Relaxed structures: Ni2GeSi

Films of Ni2GeSi with (010) faces were cut to different thicknesses. Each has the bulk's composition, and bare surfaces. Indices refer to the conventional cell of the ordered crystal (Pmn21). The in-plane lattice was held at the bulk's, and all atoms relaxed.

The (010) surface of Ni2GeSi (Pmn21), 5.3 Å film, relaxed in PBEsol (GPAW):
8
Lattice="5.6355 0 0 0 3.3777 0 0 0 17.5698" pbc="T T F"
Ge 0.534 1.689 6.548
Ni 3.823 1.689 7.506
Ni 1.834 0 7.644
Si 5.08 0 8.346
Si 2.262 1.689 9.224
Ni 4.652 1.689 9.926
Ni 1.005 0 10.064
Ge 3.352 0 11.022

The (010) surface of Ni2GeSi (Pmn21), 10.5 Å film, relaxed in PBEsol (GPAW):
16
Lattice="5.6355 0 0 0 3.3777 0 0 0 22.8204" pbc="T T F"
Ge 0.513 1.689 6.562
Ni 3.896 1.689 7.525
Ni 1.834 0 7.618
Si 5.125 0 8.356
Si 2.315 1.689 9.14
Ni 4.583 1.689 9.991
Ni 1.004 0 10.088
Ge 3.272 0 11.04
Ge 0.454 1.689 11.78
Ni 3.822 1.689 12.733
Ni 1.765 0 12.829
Si 5.133 0 13.681
Si 2.308 1.689 14.465
Ni 4.652 1.689 15.203
Ni 1.078 0 15.296
Ge 3.331 0 16.258

The (010) surface of Ni2GeSi (Pmn21), 15.8 Å film, relaxed in PBEsol (GPAW):
24
Lattice="5.6355 0 0 0 3.3777 0 0 0 28.071" pbc="T T F"
Ge 0.518 1.689 6.566
Ni 3.908 1.689 7.53
Ni 1.845 0 7.609
Si 5.135 0 8.358
Si 2.315 1.689 9.121
Ni 4.578 1.689 10.011
Ni 1.017 0 10.081
Ge 3.272 0 11.047
Ge 0.477 1.689 11.757
Ni 3.855 1.689 12.734
Ni 1.757 0 12.842
Si 5.135 0 13.675
Si 2.318 1.689 14.396
Ni 4.575 1.689 15.229
Ni 1.038 0 15.337
Ge 3.294 0 16.314
Ge 0.454 1.689 17.024
Ni 3.835 1.689 17.99
Ni 1.761 0 18.06
Si 5.133 0 18.95
Si 2.318 1.689 19.713
Ni 1.09 0 20.541
Ni 4.663 1.689 20.462
Ge 3.336 0 21.505
